Relaxed structures: AuAgIn

The amount of Mg in AuAgIn was varied, by putting it in place of one In atom in cells of 27 and 15 atoms. In each cell the atoms and the lattice relaxed.

AuAgIn (I4mm), relaxed in OFR2 (VASP) (doubtful: the cells may differ in a second way, such as a distortion that only some of them made, so their differences needn't come from the stated change):
{"group": "I4mm", "cell": {"a": 3.177, "c": 11.079}, "sites": [["Ag", "2a", 0, 0, 0.6631], ["Au", "2a", 0, 0, 0.0008], ["In", "2a", 0, 0, 0.3361]]}

Mg substituting for In in AuAgIn (I4mm), 11.1% Mg, relaxed in PBEsol (our DFT code) (doubtful: the cells may differ in a second way, such as a distortion that only some of them made, so their differences needn't come from the stated change):
{"group": "I4mm", "cell": {"a": 10.574, "c": 8.864}, "sites": [["Ag", "2a", 0, 0, 0.3349], ["Ag", "8c", 0.164, 0.164, 0.8357], ["Ag", "8d", 0, 0.3368, 0.3347], ["Au", "2a", 0, 0, 0.9982], ["Au", "8c", 0.1646, 0.1646, 0.4979], ["Au", "8d", 0, 0.3336, 0.0013], ["In", "8c", 0.1676, 0.1676, 0.1669], ["In", "8d", 0, 0.3283, 0.665], ["Mg", "2a", 0, 0, 0.6609]]}

Mg substituting for In in AuAgIn (I4mm), 11.1% Mg, relaxed in r2SCAN (our DFT code):
{"group": "I4mm", "cell": {"a": 10.808, "c": 8.788}, "sites": [["Ag", "2a", 0, 0, 0.666], ["Ag", "8c", 0.1637, 0.1637, 0.1646], ["Ag", "8d", 0, 0.3374, 0.6656], ["Au", "2a", 0, 0, 0.0025], ["Au", "8c", 0.1639, 0.1639, 0.501], ["Au", "8d", 0, 0.3334, 0.998], ["In", "8c", 0.1675, 0.1675, 0.8333], ["In", "8d", 0, 0.3282, 0.3353], ["Mg", "2a", 0, 0, 0.3402]]}

Mg substituting for In in AuAgIn (I4mm), 11.1% Mg, relaxed in HSE06 (our DFT code):
{"group": "I4mm", "cell": {"a": 10.609, "c": 9.118}, "sites": [["Ag", "2a", 0, 0, 0.3354], ["Ag", "8c", 0.1614, 0.1614, 0.836], ["Ag", "8d", 0, 0.339, 0.3348], ["Au", "2a", 0, 0, 0.0053], ["Au", "8c", 0.1654, 0.1654, 0.4964], ["Au", "8d", 0, 0.3327, 0.0032], ["In", "8c", 0.1685, 0.1685, 0.168], ["In", "8d", 0, 0.3273, 0.6625], ["Mg", "2a", 0, 0, 0.6557]]}

Mg substituting for In in AuAgIn (I4mm), 20% Mg, relaxed in PBEsol (our DFT code) (doubtful: the cells may differ in a second way, such as a distortion that only some of them made, so their differences needn't come from the stated change):
{"group": "I4", "cell": {"a": 7.855, "c": 8.847}, "sites": [["Ag", "2a", 0, 0, 0.7351], ["Ag", "8c", 0.0987, 0.2973, 0.2347], ["Au", "2a", 0, 0, 0.3974], ["Au", "8c", 0.0983, 0.2962, 0.9008], ["In", "8c", 0.102, 0.3017, 0.5657], ["Mg", "2a", 0, 0, 0.0629]]}

Mg substituting for In in AuAgIn (I4mm), 20% Mg, relaxed in OFR2 (VASP) (doubtful: the cells may differ in a second way, such as a distortion that only some of them made, so their differences needn't come from the stated change):
{"group": "I4", "cell": {"a": 7.919, "c": 8.778}, "sites": [["Ag", "2a", 0, 0, 0.2655], ["Ag", "8c", 0.098, 0.7033, 0.7654], ["Au", "2a", 0, 0, 0.6035], ["Au", "8c", 0.0977, 0.7046, 0.0985], ["In", "8c", 0.1022, 0.6986, 0.4343], ["Mg", "2a", 0, 0, 0.9381]]}

Mg substituting for In in AuAgIn (I4mm), 20% Mg, relaxed in r2SCAN (our DFT code):
{"group": "I4", "cell": {"a": 7.975, "c": 8.861}, "sites": [["Ag", "2a", 0, 0, 0.2658], ["Ag", "8c", 0.0979, 0.7032, 0.7654], ["Au", "2a", 0, 0, 0.6031], ["Au", "8c", 0.0975, 0.7046, 0.0982], ["In", "8c", 0.1025, 0.6986, 0.4346], ["Mg", "2a", 0, 0, 0.9383]]}

Mg substituting for In in AuAgIn (I4mm), 20% Mg, relaxed in HSE06 (our DFT code):
{"group": "I4", "cell": {"a": 7.911, "c": 9.041}, "sites": [["Ag", "2a", 0, 0, 0.2646], ["Ag", "8c", 0.0989, 0.7033, 0.7651], ["Au", "2a", 0, 0, 0.6], ["Au", "8c", 0.0983, 0.7036, 0.0988], ["In", "8c", 0.1023, 0.6975, 0.4352], ["Mg", "2a", 0, 0, 0.9391]]}

Mg substituting for In in AuAgIn (I4mm), 20% Mg, relaxed in HSE03 (our DFT code):
{"group": "I4", "cell": {"a": 7.933, "c": 9.031}, "sites": [["Ag", "2a", 0, 0, 0.7353], ["Ag", "8c", 0.0987, 0.2966, 0.235], ["Au", "2a", 0, 0, 0.3993], ["Au", "8c", 0.0981, 0.2961, 0.9012], ["In", "8c", 0.1022, 0.3023, 0.5649], ["Mg", "2a", 0, 0, 0.0611]]}
